Relaxed structures: CaRu2As2

In CaRu2As2, every As atom was replaced by P or Ge. Each began in the structure of CaRu2As2, and the atoms and the lattice relaxed within its symmetry.

CaRu2As2 (I4/mmm), relaxed in PBEsol (VASP):
{"group": "I4/mmm", "cell": {"a": 4.165, "c": 10.213}, "sites": [["As", "4e", 0, 0, 0.3683], ["Ca", "2a", 0, 0, 0], ["Ru", "4d", 0, 0.5, 0.25]]}

CaRu2As2 (I4/mmm), relaxed in LDA (GPAW):
{"group": "I4/mmm", "cell": {"a": 4.135, "c": 10.112}, "sites": [["As", "4e", 0, 0, 0.3689], ["Ca", "2a", 0, 0, 0], ["Ru", "4d", 0, 0.5, 0.25]]}

CaRu2As2 (I4/mmm), relaxed in TPSS (VASP):
{"group": "I4/mmm", "cell": {"a": 4.187, "c": 10.368}, "sites": [["As", "4e", 0, 0, 0.3678], ["Ca", "2a", 0, 0, 0], ["Ru", "4d", 0, 0.5, 0.25]]}

CaRu2P2 (I4/mmm), relaxed in LDA (GPAW):
{"group": "I4/mmm", "cell": {"a": 4.007, "c": 9.56}, "sites": [["Ca", "2a", 0, 0, 0], ["P", "4e", 0, 0, 0.3697], ["Ru", "4d", 0, 0.5, 0.25]]}

CaRu2Ge2 (I4/mmm), relaxed in PBEsol (VASP):
{"group": "I4/mmm", "cell": {"a": 4.225, "c": 9.939}, "sites": [["Ca", "2a", 0, 0, 0], ["Ge", "4e", 0, 0, 0.3685], ["Ru", "4d", 0, 0.5, 0.25]]}

CaRu2Ge2 (I4/mmm), relaxed in LDA (GPAW):
{"group": "I4/mmm", "cell": {"a": 4.189, "c": 9.85}, "sites": [["Ca", "2a", 0, 0, 0], ["Ge", "4e", 0, 0, 0.3686], ["Ru", "4d", 0, 0.5, 0.25]]}

CaRu2Ge2 (I4/mmm), relaxed in TPSS (VASP):
{"group": "I4/mmm", "cell": {"a": 4.259, "c": 10.019}, "sites": [["Ca", "2a", 0, 0, 0], ["Ge", "4e", 0, 0, 0.3677], ["Ru", "4d", 0, 0.5, 0.25]]}

CaRu2P2 (I4/mmm), held on the lattice of CaRu2As2, relaxed in PBEsol (VASP):
{"group": "I4/mmm", "cell": {"a": 4.165, "c": 10.214}, "sites": [["Ca", "2a", 0, 0, 0], ["P", "4e", 0, 0, 0.358], ["Ru", "4d", 0, 0.5, 0.25]]}

CaRu2P2 (I4/mmm), held on the lattice of CaRu2As2, relaxed in LDA (GPAW):
{"group": "I4/mmm", "cell": {"a": 4.135, "c": 10.112}, "sites": [["Ca", "2a", 0, 0, 0], ["P", "4e", 0, 0, 0.3592], ["Ru", "4d", 0, 0.5, 0.25]]}
